La2NiZnSb4 (P-4m2)

The starting structure is that of LaAuSb2 (P4/nmm), with Au replaced by equal parts of Ni and Zn in one ordered arrangement.

VASP relaxed the cell in PBEsol, with PBE PAW potentials (Ni, Zn, Sb, La), a 450 eV cutoff, Gaussian smearing of 0.1 eV. A copy was also relaxed with the machine-learned potential SevenNet-0.

Computing times, on virtual CPUs of a shared server
Method | k-points | One run
PBEsol (VASP) | 8×8×4 | 4.2 min on 2 CPUs
revTPSS (VASP) | 8×8×4 | 17 min on 4 CPUs
SevenNet-0 | n/a | under 1 s on 1 CPU
One run is the wall time to compute the 8-atom cell from scratch, at fixed geometry with those k-points, plus any analysis of its bands, orbitals and charges, which differs between methods.

The density of states is a broadened average over interpolated bands, and can be 20% or more from the value at the Fermi level itself. The properties listed below are for a state with no moment on Ni.

Method | Formation energy (eV/atom) | Volume per atom (Å³) | Density of states at E_F (states/eV per atom) | Highest phonon at Γ (cm⁻¹)
PBEsol | −0.754 | 24.07 | 0.33 | n/a
SevenNet-0 | −0.744 | 25.29 | n/a | 159

It has no band gap in PBEsol, and the states at the Fermi level are mainly Ni d and Sb p. Local-orbital PBE in the program CP2K disagrees on the highest TO phonon at Γ, giving 199 cm⁻¹. PBEsol in the program GPAW has no result, as it didn't converge within the allowed steps. PBE in the program GPAW has no result, as it didn't converge within the allowed steps.

At 0 K, local-orbital PBE in the program CP2K finds a vibration that is very soft or unstable.

The crystal is tetragonal (P-4m2). Its primitive cell in POSCAR format:
La2NiZnSb4
1.0
0 -3.054 3.054
0 3.054 3.054
-10.3245 0 0
Ni Zn Sb La
1 1 4 2
Direct
0 0 0
0.5 0.5 0
0 0 0.5
0.5 0.5 0.5
0 0.5 0.8498
0.5 0 0.1502
0 0.5 0.2504
0.5 0 0.7496